Ni5PtRh2 (I4/mmm)

Ni5PtRh2 was derived from Ir3Rh (Pm-3m) by replacing Ir by Ni, then replacing 16.7% of the Ni by Pt in an ordered pattern.

Method
The DFT code relaxed the cell in r2SCAN, with the DFT code's soft PAW datasets, plane waves to 500 eV, Gaussian smearing of 0.1 eV. A copy was also relaxed with PBEsol and the machine-learned potential MACE-MPA-0.

Computing times, on virtual CPUs of a shared Intel Xeon server
Method | k-points | One run
r2SCAN | 10×10×10 | 2.8 min on 4 CPUs
PBEsol | 10×10×10 | 2.8 min on 2 CPUs
MACE-MPA-0 | n/a | 1.1 s on 1 CPU
PBEsol+DMFT (w2dynamics) | 10×10×10 | not given
One run is the wall time to compute the 8-atom cell from scratch, at fixed geometry with those k-points, plus any analysis of its bands, orbitals and charges, which differs between methods. DMFT's k-points and times are for primitive cells, which can have fewer atoms, and one run covers its bands and all the iterations of its loop.

r2SCAN tends to overstate a metal's moments. The density of states is a broadened average over interpolated bands, and can be 20% or more from the value at the Fermi level itself. The spins were started parallel, and another order may lie lower.

Structure
data_Ni5PtRh2
_symmetry_space_group_name_H-M 'I4/mmm'
_symmetry_Int_Tables_number 139
_cell_length_a 5.236
_cell_length_b 5.236
_cell_length_c 7.143
_cell_angle_alpha 90
_cell_angle_beta 90
_cell_angle_gamma 90
loop_
_atom_site_label
_atom_site_fract_x
_atom_site_fract_y
_atom_site_fract_z
Rh1 0 0.5 0
Pt1 0 0 0.5
Ni1 0 0 0
Ni2 0.25 0.25 0.25

Properties
Formation energy (eV/atom): r2SCAN gives −0.003, PBEsol gives 0.028, MACE-MPA-0 gives 0.012
Spin moment per atom (μB): r2SCAN gives 0.84, PBEsol gives 0.46
Volume per atom (Å³): r2SCAN gives 12.24, PBEsol gives 11.92, MACE-MPA-0 gives 12.56
Bulk modulus (GPa): MACE-MPA-0 gives 220
Density of states within 0.4 eV of E_F (states/eV per atom): r2SCAN gives 1.16, PBEsol gives 1.67

It has no band gap in r2SCAN, and the states at the Fermi level are mainly Ni d and Rh d. Dynamical mean-field theory (PBEsol+DMFT in w2dynamics; U = 8.5 eV and J = 0.93 eV on Ni d; U = 4.5 eV and J = 0.67 eV on Rh d) describes the paramagnet at 600 K. Such results depend on U and J. The paramagnet is a Fermi liquid. It has a mass enhancement of 1.8 and no large unscreened d moment.

Stability
At 0 K, r2SCAN finds no imaginary vibration at the zone centre.